Relaxed structures: ScAlCO

In ScAlCO, one C atom in 8 was replaced by N, P or As. All runs used one cell of 32 atoms, in which the atoms and the lattice relaxed.

ScAlCO (R-3m), relaxed in r2SCAN (VASP):
{"group": "R-3m", "cell": {"a": 3.274, "c": 30.115}, "sites": [["Al", "6c", 0, 0, 0.261], ["C", "6c", 0, 0, 0.382], ["O", "6c", 0, 0, 0.2], ["Sc", "3a", 0, 0, 0], ["Sc", "3b", 0, 0, 0.5]]}

N substituting for C in ScAlCO (R-3m), 1 in 8, relaxed in r2SCAN (VASP):
{"group": "R3m", "cell": {"a": 6.515, "c": 30.183}, "sites": [["Al", "3a", 0, 0, 0.2396], ["Al", "3a", 0, 0, 0.7613], ["Al", "9b", 0.0006, 0.5003, 0.7609], ["Al", "9b", 0.0034, 0.5017, 0.2389], ["C", "3a", 0, 0, 0.8827], ["C", "9b", 0.0015, 0.5007, 0.8817], ["C", "9b", 0.167, 0.3339, 0.4507], ["N", "3a", 0, 0, 0.1151], ["O", "3a", 0, 0, 0.3006], ["O", "3a", 0, 0, 0.7006], ["O", "9b", 0.0055, 0.5027, 0.2995], ["O", "9b", 0.0087, 0.5043, 0.7005], ["Sc", "3a", 0, 0, 0.4998], ["Sc", "3a", 0, 0, 0.9963], ["Sc", "9b", 0.0037, 0.5018, 0.5013], ["Sc", "9b", 0.167, 0.334, 0.3345]]}

N substituting for C in ScAlCO (R-3m), 1 in 8, relaxed in PBEsol (VASP):
{"group": "R3m", "cell": {"a": 6.494, "c": 30.05}, "sites": [["Al", "3a", 0, 0, 0.2394], ["Al", "3a", 0, 0, 0.7616], ["Al", "9b", 0.0008, 0.5004, 0.7611], ["Al", "9b", 0.0036, 0.5018, 0.2387], ["C", "3a", 0, 0, 0.8822], ["C", "9b", 0.0016, 0.5008, 0.881], ["C", "9b", 0.167, 0.3339, 0.4513], ["N", "3a", 0, 0, 0.1159], ["O", "3a", 0, 0, 0.3009], ["O", "3a", 0, 0, 0.7004], ["O", "9b", 0.0064, 0.5032, 0.2997], ["O", "9b", 0.0095, 0.5047, 0.7002], ["Sc", "3a", 0, 0, 0.4998], ["Sc", "3a", 0, 0, 0.9958], ["Sc", "9b", 0.0032, 0.5016, 0.5012], ["Sc", "9b", 0.167, 0.334, 0.3346]]}

P substituting for C in ScAlCO (R-3m), 1 in 8, relaxed in r2SCAN (VASP):
{"group": "R3m", "cell": {"a": 6.65, "c": 30.068}, "sites": [["Al", "3a", 0, 0, 0.2384], ["Al", "3a", 0, 0, 0.7596], ["Al", "9b", 0.1689, 0.3378, 0.5738], ["Al", "9b", 0.1898, 0.3795, 0.0923], ["C", "3a", 0, 0, 0.8819], ["C", "9b", 0.1675, 0.3349, 0.2176], ["C", "9b", 0.1678, 0.3356, 0.4519], ["O", "3a", 0, 0, 0.2986], ["O", "3a", 0, 0, 0.6985], ["O", "9b", 0.1733, 0.3465, 0.6345], ["O", "9b", 0.1769, 0.3538, 0.0323], ["P", "3a", 0, 0, 0.1109], ["Sc", "3a", 0, 0, 0.0081], ["Sc", "3a", 0, 0, 0.5045], ["Sc", "9b", 0.0006, 0.5003, 0.9961], ["Sc", "9b", 0.0116, 0.5058, 0.5014]]}

P substituting for C in ScAlCO (R-3m), 1 in 8, relaxed in PBEsol (VASP):
{"group": "R3m", "cell": {"a": 6.628, "c": 29.928}, "sites": [["Al", "3a", 0, 0, 0.238], ["Al", "3a", 0, 0, 0.7598], ["Al", "9b", 0.169, 0.338, 0.5736], ["Al", "9b", 0.1902, 0.3804, 0.0925], ["C", "3a", 0, 0, 0.8813], ["C", "9b", 0.1675, 0.3349, 0.217], ["C", "9b", 0.168, 0.3361, 0.4527], ["O", "3a", 0, 0, 0.2987], ["O", "3a", 0, 0, 0.6983], ["O", "9b", 0.1736, 0.3471, 0.6347], ["O", "9b", 0.1769, 0.3538, 0.032], ["P", "3a", 0, 0, 0.1112], ["Sc", "3a", 0, 0, 0.0087], ["Sc", "3a", 0, 0, 0.5045], ["Sc", "9b", 0.0004, 0.5002, 0.9959], ["Sc", "9b", 0.0116, 0.5058, 0.5014]]}

As substituting for C in ScAlCO (R-3m), 1 in 8, relaxed in r2SCAN (VASP):
{"group": "R3m", "cell": {"a": 6.678, "c": 30.059}, "sites": [["Al", "3a", 0, 0, 0.2383], ["Al", "3a", 0, 0, 0.7594], ["Al", "9b", 0.1689, 0.3377, 0.5741], ["Al", "9b", 0.1932, 0.3865, 0.0919], ["As", "3a", 0, 0, 0.1099], ["C", "3a", 0, 0, 0.8822], ["C", "9b", 0.1676, 0.3352, 0.218], ["C", "9b", 0.1678, 0.3357, 0.4521], ["O", "3a", 0, 0, 0.2984], ["O", "3a", 0, 0, 0.6984], ["O", "9b", 0.1737, 0.3474, 0.6347], ["O", "9b", 0.1784, 0.3569, 0.0319], ["Sc", "3a", 0, 0, 0.0084], ["Sc", "3a", 0, 0, 0.5049], ["Sc", "9b", 0.0011, 0.5005, 0.9957], ["Sc", "9b", 0.0137, 0.5068, 0.5017]]}

As substituting for C in ScAlCO (R-3m), 1 in 8, relaxed in PBEsol (VASP):
{"group": "R3m", "cell": {"a": 6.656, "c": 29.918}, "sites": [["Al", "3a", 0, 0, 0.2379], ["Al", "3a", 0, 0, 0.7597], ["Al", "9b", 0.1689, 0.3379, 0.5738], ["Al", "9b", 0.1937, 0.3875, 0.0921], ["As", "3a", 0, 0, 0.1101], ["C", "3a", 0, 0, 0.8815], ["C", "9b", 0.1676, 0.3352, 0.2173], ["C", "9b", 0.1681, 0.3362, 0.4529], ["O", "3a", 0, 0, 0.2985], ["O", "3a", 0, 0, 0.6981], ["O", "9b", 0.174, 0.348, 0.6349], ["O", "9b", 0.1784, 0.3569, 0.0317], ["Sc", "3a", 0, 0, 0.0089], ["Sc", "3a", 0, 0, 0.505], ["Sc", "9b", 0.0008, 0.5004, 0.9955], ["Sc", "9b", 0.0137, 0.5068, 0.5018]]}
